Relaxed structures: VNi12Sb3

The amount of Al in VNi12Sb3 was varied, by putting it in place of one Ni atom (site 5 of 5) in cells of 32 and 16 atoms. In each cell the atoms and the lattice relaxed.

VNi12Sb3 (P4/mmm), relaxed in PBEsol (our DFT code):
{"group": "P4/mmm", "cell": {"a": 3.643, "c": 14.51}, "sites": [["Ni", "1c", 0.5, 0.5, 0], ["Ni", "1d", 0.5, 0.5, 0.5], ["Ni", "2h", 0.5, 0.5, 0.2435], ["Ni", "4i", 0, 0.5, 0.113], ["Ni", "4i", 0, 0.5, 0.3721], ["Sb", "1b", 0, 0, 0.5], ["Sb", "2g", 0, 0, 0.2442], ["V", "1a", 0, 0, 0]]}

VNi12Sb3 (P4/mmm), relaxed in N12 (VASP):
{"group": "P4/mmm", "cell": {"a": 3.641, "c": 14.479}, "sites": [["Ni", "1c", 0.5, 0.5, 0], ["Ni", "1d", 0.5, 0.5, 0.5], ["Ni", "2h", 0.5, 0.5, 0.2437], ["Ni", "4i", 0, 0.5, 0.1136], ["Ni", "4i", 0, 0.5, 0.3722], ["Sb", "1b", 0, 0, 0.5], ["Sb", "2g", 0, 0, 0.2446], ["V", "1a", 0, 0, 0]]}

VNi12Sb3 (P4/mmm), relaxed in r2SCAN+rVV10 (our DFT code):
{"group": "P4/mmm", "cell": {"a": 3.645, "c": 14.49}, "sites": [["Ni", "1c", 0.5, 0.5, 0], ["Ni", "1d", 0.5, 0.5, 0.5], ["Ni", "2h", 0.5, 0.5, 0.2434], ["Ni", "4i", 0, 0.5, 0.113], ["Ni", "4i", 0, 0.5, 0.372], ["Sb", "1b", 0, 0, 0.5], ["Sb", "2g", 0, 0, 0.244], ["V", "1a", 0, 0, 0]]}

VNi12Sb3 (P4/mmm), relaxed in HSE06 (our DFT code):
{"group": "P4/mmm", "cell": {"a": 3.647, "c": 14.515}, "sites": [["Ni", "1c", 0.5, 0.5, 0], ["Ni", "1d", 0.5, 0.5, 0.5], ["Ni", "2h", 0.5, 0.5, 0.2423], ["Ni", "4i", 0, 0.5, 0.1124], ["Ni", "4i", 0, 0.5, 0.372], ["Sb", "1b", 0, 0, 0.5], ["Sb", "2g", 0, 0, 0.2449], ["V", "1a", 0, 0, 0]]}

Al substituting for Ni (site 5 of 5) in VNi12Sb3 (P4/mmm), 4.17% Al, relaxed in r2SCAN (our DFT code):
32
Lattice="-3.6176 3.6904 0 -3.6176 -3.6904 0 3.6176 0 14.7691" pbc="T T T"
Ni -3.618 -1.845 1.633
Ni -5.426 0 1.614
Ni -1.809 0 1.614
Ni -3.618 1.845 1.589
Sb 0 -0.134 3.52
Sb -3.618 0.134 3.52
Ni -1.956 -1.845 3.594
Ni -1.662 1.845 3.594
Al -3.618 -1.845 5.486
Ni -5.426 0 5.494
Ni -1.809 0 5.494
Ni -3.618 1.845 5.503
Ni -1.972 -1.845 7.393
Ni -1.645 1.845 7.393
Sb 0 -0.144 7.463
Sb -3.618 0.144 7.463
Ni -1.809 0 9.307
Ni 1.809 0 9.307
Ni 0 1.845 9.334
Ni 0 -1.845 9.364
Ni -1.81 -1.845 11.223
Sb -3.618 -0.012 11.177
Sb 0 0.012 11.177
Ni -1.808 1.845 11.223
Ni 0 -1.845 13.078
Ni -1.809 0 13.103
Ni 1.809 0 13.103
Ni 0 1.845 13.106
Ni -1.797 -1.845 14.736
Ni 1.797 -1.845 14.736
V 0 -3.665 14.753
V 0 -0.026 14.753

Al substituting for Ni (site 5 of 5) in VNi12Sb3 (P4/mmm), 4.17% Al, relaxed in PBEsol (our DFT code):
32
Lattice="-3.603 3.6768 0 -3.603 -3.6768 0 3.603 0 14.7431" pbc="T T T"
Ni -3.603 -1.838 1.633
Ni -5.405 0 1.614
Ni -1.802 0 1.614
Ni -3.603 1.838 1.586
Sb 0 -0.14 3.515
Sb -3.603 0.14 3.515
Ni -1.951 -1.838 3.584
Ni -1.652 1.838 3.584
Al -3.603 -1.838 5.477
Ni -5.405 0 5.485
Ni -1.802 0 5.485
Ni -3.603 1.838 5.493
Ni -1.964 -1.838 7.384
Ni -1.639 1.838 7.384
Sb 0 -0.146 7.452
Sb -3.603 0.146 7.452
Ni -1.802 0 9.292
Ni 1.802 0 9.292
Ni 0 1.838 9.316
Ni 0 -1.838 9.35
Ni -1.802 -1.838 11.201
Sb -3.603 -0.013 11.155
Sb 0 0.013 11.155
Ni -1.801 1.838 11.201
Ni 0 -1.838 13.051
Ni -1.802 0 13.076
Ni 1.802 0 13.076
Ni 0 1.838 13.079
V 0 -3.649 14.727
Ni -1.789 -1.838 14.71
Ni 1.789 -1.838 14.71
V 0 -0.028 14.727

Al substituting for Ni (site 5 of 5) in VNi12Sb3 (P4/mmm), 4.17% Al, relaxed in N12 (VASP):
32
Lattice="-3.5887 3.6769 0 -3.5887 -3.6769 0 3.5887 0 14.7388" pbc="T T T"
Ni -3.589 -1.838 1.629
Ni -5.383 0 1.626
Ni -1.794 0 1.626
Ni -3.589 1.838 1.599
Sb 0 -0.153 3.518
Sb -3.589 0.153 3.518
Ni -1.956 -1.838 3.584
Ni -1.633 1.838 3.584
Al -3.589 -1.838 5.478
Ni -5.383 0 5.483
Ni -1.794 0 5.483
Ni -3.589 1.838 5.493
Ni -1.964 -1.838 7.383
Ni -1.624 1.838 7.383
Sb 0 -0.157 7.451
Sb -3.589 0.157 7.451
Ni 0 -1.838 9.346
Ni -1.794 0 9.284
Ni 1.794 0 9.284
Ni 0 1.838 9.324
Sb -3.589 -0.014 11.143
Sb 0 0.014 11.143
Ni -1.791 -1.838 11.2
Ni -1.798 1.838 11.2
Ni 0 -1.838 13.042
Ni -1.794 0 13.064
Ni 1.794 0 13.064
Ni 0 1.838 13.064
V 0 -3.649 14.721
Ni -1.788 -1.838 14.705
V 0 -0.028 14.721
Ni -1.801 1.838 14.705

Al substituting for Ni (site 5 of 5) in VNi12Sb3 (P4/mmm), 4.17% Al, relaxed in r2SCAN+rVV10 (our DFT code):
32
Lattice="-3.6072 3.6776 0 -3.6072 -3.6776 0 3.6072 0 14.7101" pbc="T T T"
Ni -3.607 -1.839 1.63
Ni -5.411 0 1.611
Ni -1.804 0 1.611
Ni -3.607 1.839 1.585
Sb 0 -0.132 3.506
Sb -3.607 0.132 3.506
Ni -1.945 -1.839 3.579
Ni -1.663 1.839 3.579
Al -3.607 -1.839 5.465
Ni -5.411 0 5.472
Ni -1.804 0 5.472
Ni -3.607 1.839 5.48
Ni -1.959 -1.839 7.365
Sb 0 -0.14 7.434
Sb -3.607 0.14 7.434
Ni -1.648 1.839 7.365
Ni 0 -1.839 9.325
Ni -1.804 0 9.271
Ni 1.804 0 9.271
Ni 0 1.839 9.293
Sb -3.607 -0.012 11.132
Sb 0 0.012 11.132
Ni -1.805 -1.839 11.176
Ni -1.803 1.839 11.176
Ni 0 -1.839 13.023
Ni -1.804 0 13.048
Ni 1.804 0 13.048
Ni 0 1.839 13.051
V 0 -3.652 14.694
Ni -1.792 -1.839 14.678
Ni 1.792 -1.839 14.678
V 0 -0.025 14.694

Al substituting for Ni (site 5 of 5) in VNi12Sb3 (P4/mmm), 8.33% Al, relaxed in r2SCAN (our DFT code):
16
Lattice="3.5949 0 0 0 3.7102 0 0 0 15.0029" pbc="T T T"
Ni 1.797 0 1.569
Ni 0 1.855 1.615
Sb 0 0 3.46
Ni 1.797 1.855 3.729
Ni 1.797 0 5.57
Al 0 1.855 5.576
Ni 1.797 1.855 7.412
Sb 0 0 7.706
Ni 0 1.855 9.505
Ni 1.797 0 9.55
Sb 0 0 11.368
Ni 1.797 1.855 11.447
Ni 1.797 0 13.31
Ni 0 1.855 13.298
Ni 1.797 1.855 14.945
V 0 0 14.965

Al substituting for Ni (site 5 of 5) in VNi12Sb3 (P4/mmm), 8.33% Al, relaxed in PBEsol (our DFT code):
16
Lattice="3.5816 0 0 0 3.6961 0 0 0 14.9744" pbc="T T T"
Ni 1.791 0 1.567
Ni 0 1.848 1.614
Sb 0 0 3.452
Ni 1.791 1.848 3.71
Ni 1.791 0 5.56
Al 0 1.848 5.567
Ni 1.791 1.848 7.413
Sb 0 0 7.696
Ni 1.791 0 9.536
Ni 0 1.848 9.488
Sb 0 0 11.347
Ni 1.791 1.848 11.42
Ni 1.791 0 13.28
Ni 0 1.848 13.268
V 0 0 14.935
Ni 1.791 1.848 14.916

Al substituting for Ni (site 5 of 5) in VNi12Sb3 (P4/mmm), 8.33% Al, relaxed in N12 (VASP):
16
Lattice="3.5748 0 0 0 3.6948 0 0 0 14.9439" pbc="T T T"
Ni 1.787 0 1.576
Ni 0 1.847 1.623
Sb 0 0 3.439
Ni 1.787 1.847 3.708
Ni 1.787 0 5.548
Al 0 1.847 5.555
Ni 1.787 1.847 7.394
Sb 0 0 7.687
Ni 1.787 0 9.509
Ni 0 1.847 9.466
Sb 0 0 11.314
Ni 1.787 1.847 11.4
Ni 1.787 0 13.247
Ni 0 1.847 13.237
V 0 0 14.903
Ni 1.787 1.847 14.889

Al substituting for Ni (site 5 of 5) in VNi12Sb3 (P4/mmm), 8.33% Al, relaxed in r2SCAN+rVV10 (our DFT code):
16
Lattice="3.5843 0 0 0 3.6986 0 0 0 14.9378" pbc="T T T"
Ni 1.792 0 1.566
Ni 0 1.849 1.611
Sb 0 0 3.448
Ni 1.792 1.849 3.703
Ni 1.792 0 5.548
Al 0 1.849 5.553
Ni 1.792 1.849 7.395
Sb 0 0 7.67
Ni 1.792 0 9.505
Ni 0 1.849 9.465
Sb 0 0 11.32
Ni 1.792 1.849 11.391
Ni 1.792 0 13.249
Ni 0 1.849 13.237
V 0 0 14.899
Ni 1.792 1.849 14.88

Al substituting for Ni (site 5 of 5) in VNi12Sb3 (P4/mmm), 8.33% Al, relaxed in HSE06 (our DFT code):
16
Lattice="3.5637 0 0 0 3.6901 0 0 0 15.132" pbc="T T T"
Ni 1.782 0 1.574
Ni 0 1.845 1.627
Sb 0 0 3.463
Ni 1.782 1.845 3.777
Ni 1.782 0 5.586
Al 0 1.845 5.616
Ni 1.782 1.845 7.403
Sb 0 0 7.808
Ni 1.782 0 9.641
Ni 0 1.845 9.59
Sb 0 0 11.444
Ni 1.782 1.845 11.614
Ni 1.782 0 13.44
Ni 0 1.845 13.435
V 0 0 15.087
Ni 1.782 1.845 15.081
